Crystal record: Mg6LaHf (P4/mmm)

Mg6LaHf was built from Mg6LaSc (P4/mmm) by replacing Sc by Hf.

Structure relaxed by r2SCAN in our DFT code. Relaxed separately: PBEsol (our DFT code) and the machine-learned potential PET-OMat-S.

Computing times, on virtual CPUs of a shared AMD EPYC server
Method | k-points | One run
r2SCAN (our DFT code) | 7×7×5 | 43 s on 1 CPU
PBEsol (our DFT code) | 7×7×5 | 26 s on 1 CPU
r2SCAN-L (VASP) | 7×7×5 | not given
TPSS (VASP) | 7×7×5 | not given
HSE06 (our DFT code) | 6×6×4 | 41 s on 4 CPUs
HISS (our DFT code) | 6×6×4 | 44 s on 4 CPUs
PET-OMat-S | n/a | under 1 s on 1 CPU
One run is the wall time to compute the 8-atom cell from scratch, at fixed geometry with those k-points, plus any analysis of its bands, orbitals and charges, which differs between methods.

The resistivity is only the part that phonons cause in a perfect, ordered crystal, by the Boltzmann equation with harmonic phonons and no thermal expansion. In tests, half of 74 compounds measured 1.1 to 2 times r2SCAN's value, or 1.2 to 2.1 times PBEsol's, in part from their defects. A quarter measured more, carbides often several times as much, and a few about a third less than was computed. Spin-orbit coupling is left out, and can matter with Hf: in tests with Ta, W, Re, Ir and Pt, leaving it out put the resistivity 4 to 36% low. The mean over directions is the inverse of the mean conductivity, and is near a polycrystal's value.

Property | Method and value
Formation energy (eV/atom) | r2SCAN gives 0.043, PBEsol gives 0.053, PET-OMat-S gives 0.047
Volume per atom (Å³) | r2SCAN gives 23.98, PBEsol gives 23.46, PET-OMat-S gives 24.15
Resistivity from phonons at 300 K (mean over directions), in μΩ cm | r2SCAN gives 29.3, PBEsol gives 31.3
Bulk modulus (GPa) | PBEsol gives 45, PET-OMat-S gives 40

It has no band gap in r2SCAN. It has none in HSE06 or HISS either.

At 0 K, r2SCAN finds no imaginary vibration in a supercell of 64 atoms, though PET-OMat-S finds a vibration that is very soft or unstable. In r2SCAN it is unstable against its elements.

The crystal is tetragonal (P4/mmm). Its primitive cell in POSCAR format:
Mg6LaHf
1.0
5.1515 0 0
0 5.1515 0
0 0 7.2282
Mg Hf La
6 1 1
Direct
0 0 0.5
0.5 0.5 0
0 0.5 0.275
0 0.5 0.725
0.5 0 0.275
0.5 0 0.725
0.5 0.5 0.5
0 0 0